Relaxed structures: FePtNi6

In FePtNi6, every Fe atom was replaced by Mn or Co. Each began in the structure of FePtNi6, and the atoms and the lattice relaxed within its symmetry.

MnPtNi6 (P4/mmm), spin-polarized, relaxed in PBE (VASP):
{"group": "P4/mmm", "cell": {"a": 3.611, "c": 7.245}, "sites": [["Mn", "1a", 0, 0, 0], ["Ni", "1c", 0.5, 0.5, 0], ["Ni", "1d", 0.5, 0.5, 0.5], ["Ni", "4i", 0, 0.5, 0.2436], ["Pt", "1b", 0, 0, 0.5]]}
